Rb2TiWN4 (I-4)

This crystal was derived from K2TiWN4 (I-4) by replacing K by Rb.

We optimised the atoms and lattice with plane-wave r2SCAN in our DFT code, keeping the symmetry. For comparison we relaxed it with the hybrid HSE06 (our DFT code) and PBEsol (our DFT code).

Computing times, on virtual CPUs of a shared AMD EPYC server
Method | k-points | One run
r2SCAN (our DFT code) | 7×7×7 | 62 s on 1 CPU
PBEsol (our DFT code) | 7×7×7 | 48 s on 1 CPU
r2SCAN+SOC (our DFT code) | 7×7×7 | 2.4 min on 1 CPU
MS-PBEl (VASP) | 7×7×7 | not given
HSE06 (our DFT code) | 4×4×4 | 84 s on 1 CPU
PBEsol0+SOC (our DFT code) | 3×3×3 | 3.3 min on 2 CPUs
One run is the wall time to compute the 8-atom cell from scratch, at fixed geometry with those k-points, plus any analysis of its bands, orbitals and charges, which differs between methods. Semilocal runs correct the energies, forces and stresses of HSE06 (our DFT code) and PBEsol0+SOC (our DFT code) for a coarse k-mesh, and a single run's time leaves them out.

Spin-orbit coupling is left out of the properties listed below, though the crystal holds W.

The crystal is tetragonal (I-4). Its primitive cell in POSCAR format:
Rb2TiWN4
1.0
-2.9613 2.9613 4.2449
2.9613 -2.9613 4.2449
2.9613 2.9613 -4.2449
N Rb Ti W
4 2 1 1
Direct
0.5478 0.8798 0.1758
0.1202 0.296 0.6679
0.704 0.372 0.8242
0.628 0.4522 0.3321
0 0 0
0.25 0.75 0.5
0.5 0.5 0
0.75 0.25 0.5

Rb has 4 N at 3.08 to 3.10 Å; Ti has 4 N at 1.90 Å; W has 4 N at 1.86 Å.

Property | Method and value
Band gap (eV) | r2SCAN gives 2.04, HSE06 gives 2.70, PBEsol gives 1.75
Formation energy (eV/atom) | r2SCAN gives −0.986, HSE06 gives −0.813, PBEsol gives −0.859
Volume per atom (Å³) | r2SCAN gives 18.61, HSE06 gives 18.65, PBEsol gives 18.31
Mean static permittivity | PBEsol gives 16.7
Harmonic-mean electron mass (m_e) | r2SCAN gives 0.578, PBEsol gives 0.575
Harmonic-mean hole mass (m_e) | r2SCAN gives 0.71, PBEsol gives 0.68

In r2SCAN the gap is indirect; the valence edge is mainly N p; the conduction edge is mainly Ti d and W d. The hybrid PBEsol0+SOC in our DFT code disagrees on the band gap, giving 3.43 eV.

At 0 K, r2SCAN finds it unstable against strain, though PBEsol finds no imaginary vibration at the zone centre.